Tetragonal LaAu4Ga3 from first principles

The starting structure is a calculated one from the Alexandria database (agm006101332).

r2SCAN: meta-GGA DFT (our DFT code), gave the structure
HSE06: hybrid DFT (our DFT code), relaxed for itself
PBEsol: plane-wave DFT (our DFT code), relaxed for itself

Computing times, on virtual CPUs of a shared AMD EPYC server
Method | k-points | One run
r2SCAN (our DFT code) | 8×8×5 | 62 s on 1 CPU
r2SCAN (VASP) | 8×8×5 | not given
PBEsol (our DFT code) | 8×8×5 | 81 s on 1 CPU
r2SCAN+rVV10 (VASP) | 8×8×5 | not given
TM (VASP) | 8×8×5 | not given
HSE06 (our DFT code) | 7×7×4 | 65 s on 6 CPUs
HISS (our DFT code) | 7×7×4 | 41 s on 6 CPUs
One run is the wall time to compute the 8-atom cell from scratch, at fixed geometry with those k-points, plus any analysis of its bands, orbitals and charges, which differs between methods.

r2SCAN: This metal's shear constants change too much with the k-mesh or smearing to give. HSE06 tends to make a metal's bands too wide and its moments too large, so a GGA is often nearer to measurement. The density of states is a broadened average over interpolated bands, and can be 20% or more from the value at the Fermi level itself.

The crystal is tetragonal (P4/mmm). Its primitive cell in JSON:
{"lattice_angstrom": [[4.4971, 0.0, 0.0], [0.0, 4.4971, 0.0], [0.0, 0.0, 7.9614]], "species": ["Ga", "Ga", "Ga", "La", "Au", "Au", "Au", "Au"], "fractional": [[0.0, 0.0, 0.5], [0.5, 0.5, 0.1571], [0.5, 0.5, 0.8429], [0.0, 0.0, 0.0], [0.0, 0.5, 0.3169], [0.0, 0.5, 0.6831], [0.5, 0.0, 0.3169], [0.5, 0.0, 0.6831]]}

Formation energy (eV/atom): r2SCAN gives −0.513, HSE06 gives −0.494, PBEsol gives −0.483
Volume per atom (Å³): r2SCAN gives 20.13, HSE06 gives 20.21, PBEsol gives 19.61
Bulk modulus (GPa): r2SCAN gives 99, HSE06 gives 96, PBEsol gives 105
Density of states at E_F (states/eV per atom): r2SCAN gives 0.45, HSE06 gives 0.41, PBEsol gives 0.49

It has no band gap in r2SCAN. It has none in HSE06 or HISS either.

At 0 K, PBEsol finds no imaginary vibration at the zone centre, though the machine-learned potential PET-OMAD-S finds a vibration that is very soft or unstable.